Computed properties of Pb2Mg3As2O2 (I4/mmm)

This crystal was built from Pb2Zn3As2O2 (I4/mmm; itself made from Ba2Zn3As2O2 by substitution) by replacing Zn by Mg.

Method
We optimised the atoms and lattice with plane-wave PBEsol in VASP, keeping the symmetry. We then ran mBJ (VASP) on the result. For comparison we relaxed it with the machine-learned potential SevenNet-0.

Computing times, on virtual CPUs of a shared server
Method | k-points | One run
PBEsol (VASP) | 7×7×7 | 1.7 min on 2 CPUs
mBJ (VASP) | 7×7×7 | 12 min on 2 CPUs
SevenNet-0 | n/a | under 1 s on 1 CPU
One run is the wall time to compute the 9-atom cell from scratch, at fixed geometry with those k-points, plus any analysis of its bands, orbitals and charges, which differs between methods.

Spin-orbit coupling is left out of the properties listed below, though the crystal holds Pb.

Structure
Tetragonal, I4/mmm (No. 139), with a = 4.188 Å, c = 18.727 Å
O 4c (0, 1/2, 0)
Mg 2a (0, 0, 0), 4d (0, 1/2, 1/4)
As 4e (0, 0, 0.1635)
Pb 4e (0, 0, 0.4147)

Pb has 4 O at 2.63 Å.

Properties
Property | Method and value
Band gap (eV) | PBEsol gives 0.00, mBJ gives 0.52
Formation energy (eV/atom) | PBEsol gives −0.980
Volume per atom (Å³) | PBEsol gives 18.25, SevenNet-0 gives 19.01
Bulk modulus (GPa) | SevenNet-0 gives 73

It has no band gap in PBEsol.

Stability
At 0 K, SevenNet-0 finds it unstable, with imaginary vibration at the zone centre (down to 83i cm⁻¹).